Crystal record: MnB2TiO6 (R-3)

MnB2TiO6 was derived from MnB2VO6 (R-3; itself made from VBO3 by substitution) by replacing V by Ti.

How was it computed?
VASP relaxed the cell in PBEsol, with PBE PAW potentials (B, O, Ti_sv, Mn_pv), a 520 eV cutoff, Gaussian smearing of 0.1 eV. A copy was also relaxed with the machine-learned potential MACE-MPA-0.

Computing times, on virtual CPUs of a shared server
Method | k-points | One run
PBEsol (VASP) | 8×8×8 | 4.2 min on 2 CPUs
MACE-MPA-0 | n/a | under 1 s on 1 CPU
One run is the wall time to compute the 10-atom cell from scratch, at fixed geometry with those k-points, plus any analysis of its bands, orbitals and charges, which differs between methods.

The formation energy's elemental references include antiferromagnetic fcc Mn. Bulk MnB2TiO6 was computed with parallel spins. At its relaxed geometry under PBEsol, one antiparallel start ends within 15 meV per magnetic atom, so the true order is left open.

Where are the atoms?
{"space_group": "R-3 (No. 148, hexagonal axes)", "abc_angstrom": [4.689, 4.689, 14.695], "angles": [90, 90, 120], "sites": [["B", "6c", 0, 0, 0.2455], ["O", "18f", 0.3831, 0.0283, 0.0874], ["Ti", "3b", 0, 0, 0.5], ["Mn", "3a", 0, 0, 0]]}

Ti has 6 O at 1.97 Å; Mn has 6 O at 2.16 Å; B has 3 O at 1.38 Å.

What is known of its stability?
At 0 K, MACE-MPA-0 finds no imaginary vibration in a supercell of 80 atoms.

What does the calculation predict?
Property | PBEsol | MACE-MPA-0
Band gap (eV) | 0.90 | n/a
Formation energy (eV/atom) | −2.462 | n/a
Spin moment per atom (μB) | 0.50 | n/a
Volume per atom (Å³) | 9.33 | 9.97
Bulk modulus (GPa) | n/a | 140
Harmonic-mean hole mass (m_e) | 1.13 | n/a

In PBEsol the valence edge is mainly Mn d and O p; the conduction edge is mainly Ti d.